Relaxed structures: Pb2ZrTiO6

A uniaxial stress strained Pb2ZrTiO6 along [100]. Positive strain is tensile. Indices refer to the conventional cell of the ordered crystal (Amm2). On the tetragonal axes of the simpler crystal in which Ti and Zr aren't told apart, [100] is of the type <100>. The atoms and the rest of the lattice relaxed, so that the only stress is the imposed one.

Pb2ZrTiO6 (Amm2), -2% uniaxial strain along [100], relaxed in PBEsol (Quantum ESPRESSO):
{"group": "Amm2", "cell": {"a": 3.936, "b": 8.007, "c": 8.546}, "sites": [["O", "2a", 0, 0, 0.5208], ["O", "2a", 0, 0, 0.9999], ["O", "2b", 0.5, 0, 0.2385], ["O", "2b", 0.5, 0, 0.7504], ["O", "4e", 0.5, 0.2404, 0.0025], ["Pb", "4d", 0, 0.2332, 0.1854], ["Ti", "2b", 0.5, 0, 0.9563], ["Zr", "2b", 0.5, 0, 0.4683]]}

Pb2ZrTiO6 (Amm2), -1% uniaxial strain along [100], relaxed in PBEsol (Quantum ESPRESSO):
{"group": "Amm2", "cell": {"a": 3.976, "b": 8.007, "c": 8.458}, "sites": [["O", "2a", 0, 0, 0.5174], ["O", "2a", 0, 0, 0.9994], ["O", "2b", 0.5, 0, 0.2371], ["O", "2b", 0.5, 0, 0.7496], ["O", "4e", 0.5, 0.2404, 0.0027], ["Pb", "4d", 0, 0.233, 0.1863], ["Ti", "2b", 0.5, 0, 0.9583], ["Zr", "2b", 0.5, 0, 0.4699]]}

Pb2ZrTiO6 (Amm2), +1% uniaxial strain along [100], relaxed in PBEsol (Quantum ESPRESSO):
{"group": "Amm2", "cell": {"a": 4.056, "b": 7.991, "c": 8.331}, "sites": [["O", "2a", 0, 0, 0.511], ["O", "2a", 0, 0, 0.9989], ["O", "2b", 0.5, 0, 0.2354], ["O", "2b", 0.5, 0, 0.7489], ["O", "4e", 0.5, 0.2402, 0.0035], ["Pb", "4d", 0, 0.2327, 0.1873], ["Ti", "2b", 0.5, 0, 0.9616], ["Zr", "2b", 0.5, 0, 0.4724]]}

Pb2ZrTiO6 (Amm2), +2% uniaxial strain along [100], relaxed in PBEsol (Quantum ESPRESSO):
{"group": "Amm2", "cell": {"a": 4.096, "b": 7.981, "c": 8.282}, "sites": [["O", "2a", 0, 0, 0.5081], ["O", "2a", 0, 0, 0.9989], ["O", "2b", 0.5, 0, 0.2348], ["O", "2b", 0.5, 0, 0.7488], ["O", "4e", 0.5, 0.2401, 0.0039], ["Pb", "4d", 0, 0.2326, 0.1875], ["Ti", "2b", 0.5, 0, 0.963], ["Zr", "2b", 0.5, 0, 0.4734]]}

Pb2ZrTiO6 (Amm2), +2% uniaxial strain along [100], other dimensions held, relaxed in PBEsol (Quantum ESPRESSO):
{"group": "Amm2", "cell": {"a": 4.096, "b": 8.0, "c": 8.388}, "sites": [["O", "2a", 0, 0, 0.5097], ["O", "2a", 0, 0, 0.9993], ["O", "2b", 0.5, 0, 0.2378], ["O", "2b", 0.5, 0, 0.7502], ["O", "4e", 0.5, 0.2397, 0.0046], ["Pb", "4d", 0, 0.2314, 0.1849], ["Ti", "2b", 0.5, 0, 0.9608], ["Zr", "2b", 0.5, 0, 0.4728]]}
